Relaxed structures: Hf3Si2

In Hf3Si2, one Hf atom in 18 (6-fold site) was replaced by Fe or Cu. All runs used one cell of 30 atoms, in which the atoms and the lattice relaxed.

Fe substituting for Hf (6-fold site) in Hf3Si2 (P4/mbm), 1 in 18, spin-polarized, relaxed in r2SCAN:
{"group": "Amm2", "cell": {"a": 10.898, "b": 9.87, "c": 9.877}, "sites": [["Fe", "2a", 0, 0, 0.6616], ["Hf", "2a", 0, 0, 0.3272], ["Hf", "4c", 0.3322, 0, 0.3281], ["Hf", "4c", 0.3336, 0, 0.6743], ["Hf", "4d", 0, 0.1734, 0.0015], ["Hf", "4e", 0.5, 0.2498, 0.7505], ["Hf", "8f", 0.1627, 0.2492, 0.75], ["Hf", "8f", 0.3304, 0.1728, 0.9997], ["Si", "2b", 0.5, 0, 0.1241], ["Si", "2b", 0.5, 0, 0.8769], ["Si", "4c", 0.1601, 0, 0.872], ["Si", "4c", 0.1669, 0, 0.1234], ["Si", "4e", 0.5, 0.1242, 0.5021], ["Si", "8f", 0.1654, 0.1227, 0.5019]]}

Fe substituting for Hf (6-fold site) in Hf3Si2 (P4/mbm), 1 in 18, spin-polarized, relaxed in PBEsol:
{"group": "Amm2", "cell": {"a": 10.699, "b": 9.857, "c": 9.826}, "sites": [["Fe", "2a", 0, 0, 0.6549], ["Hf", "2a", 0, 0, 0.3257], ["Hf", "4c", 0.3314, 0, 0.3291], ["Hf", "4c", 0.3327, 0, 0.6752], ["Hf", "4d", 0, 0.1736, 0.0027], ["Hf", "4e", 0.5, 0.25, 0.2506], ["Hf", "8f", 0.1623, 0.2499, 0.2504], ["Hf", "8f", 0.3298, 0.1734, 0.9991], ["Si", "2b", 0.5, 0, 0.1246], ["Si", "2b", 0.5, 0, 0.877], ["Si", "4c", 0.1556, 0, 0.8689], ["Si", "4c", 0.1676, 0, 0.1232], ["Si", "4e", 0.5, 0.1245, 0.5024], ["Si", "8f", 0.1634, 0.1222, 0.5039]]}

Fe substituting for Hf (6-fold site) in Hf3Si2 (P4/mbm), 1 in 18, spin-polarized, relaxed in HSE06:
{"group": "Amm2", "cell": {"a": 10.994, "b": 9.857, "c": 9.902}, "sites": [["Fe", "2a", 0, 0, 0.6683], ["Hf", "2a", 0, 0, 0.329], ["Hf", "4c", 0.3329, 0, 0.3274], ["Hf", "4c", 0.3346, 0, 0.6734], ["Hf", "4d", 0, 0.1733, 0.0013], ["Hf", "4e", 0.5, 0.2494, 0.7502], ["Hf", "8f", 0.1628, 0.2486, 0.7497], ["Hf", "8f", 0.3307, 0.1724, 0.0001], ["Si", "2b", 0.5, 0, 0.1241], ["Si", "2b", 0.5, 0, 0.8764], ["Si", "4c", 0.1628, 0, 0.8733], ["Si", "4c", 0.1664, 0, 0.1242], ["Si", "4e", 0.5, 0.1246, 0.5017], ["Si", "8f", 0.1672, 0.1235, 0.4999]]}

Cu substituting for Hf (6-fold site) in Hf3Si2 (P4/mbm), 1 in 18, relaxed in r2SCAN:
{"group": "Amm2", "cell": {"a": 10.945, "b": 9.847, "c": 9.915}, "sites": [["Cu", "2a", 0, 0, 0.6344], ["Hf", "2a", 0, 0, 0.3254], ["Hf", "4c", 0.3332, 0, 0.3289], ["Hf", "4c", 0.3338, 0, 0.6758], ["Hf", "4d", 0, 0.1747, 0.0039], ["Hf", "4e", 0.5, 0.2494, 0.752], ["Hf", "8f", 0.164, 0.2491, 0.7512], ["Hf", "8f", 0.3313, 0.1728, 0.0013], ["Si", "2b", 0.5, 0, 0.1253], ["Si", "2b", 0.5, 0, 0.878], ["Si", "4c", 0.1611, 0, 0.875], ["Si", "4c", 0.1677, 0, 0.1246], ["Si", "4e", 0.5, 0.1242, 0.5038], ["Si", "8f", 0.1683, 0.1236, 0.4997]]}

Cu substituting for Hf (6-fold site) in Hf3Si2 (P4/mbm), 1 in 18, relaxed in PBEsol:
{"group": "Amm2", "cell": {"a": 10.781, "b": 9.825, "c": 9.869}, "sites": [["Cu", "2a", 0, 0, 0.6393], ["Hf", "2a", 0, 0, 0.3247], ["Hf", "4c", 0.3327, 0, 0.6765], ["Hf", "4c", "1/3", 0, 0.3286], ["Hf", "4d", 0, 0.1756, 0.0049], ["Hf", "4e", 0.5, 0.2496, 0.7517], ["Hf", "8f", 0.1634, 0.2492, 0.751], ["Hf", "8f", 0.3314, 0.1731, 0.0006], ["Si", "2b", 0.5, 0, 0.1252], ["Si", "2b", 0.5, 0, 0.8776], ["Si", "4c", 0.1579, 0, 0.8733], ["Si", "4c", 0.168, 0, 0.1245], ["Si", "4e", 0.5, 0.1244, 0.5039], ["Si", "8f", 0.1683, 0.1237, 0.4999]]}

Cu substituting for Hf (6-fold site) in Hf3Si2 (P4/mbm), 1 in 18, relaxed in HSE06:
{"group": "Amm2", "cell": {"a": 11.019, "b": 9.847, "c": 9.922}, "sites": [["Cu", "2a", 0, 0, 0.6435], ["Hf", "2a", 0, 0, 0.3269], ["Hf", "4c", 0.333, 0, 0.3289], ["Hf", "4c", 0.3347, 0, 0.6747], ["Hf", "4d", 0, 0.1738, 0.003], ["Hf", "4e", 0.5, 0.2492, 0.7516], ["Hf", "8f", 0.1643, 0.2495, 0.7509], ["Hf", "8f", 0.331, 0.1724, 0.0013], ["Si", "2b", 0.5, 0, 0.1255], ["Si", "2b", 0.5, 0, 0.877], ["Si", "4c", 0.1628, 0, 0.8745], ["Si", "4c", 0.1675, 0, 0.1249], ["Si", "4e", 0.5, 0.1247, 0.5031], ["Si", "8f", 0.1686, 0.1243, 0.4992]]}
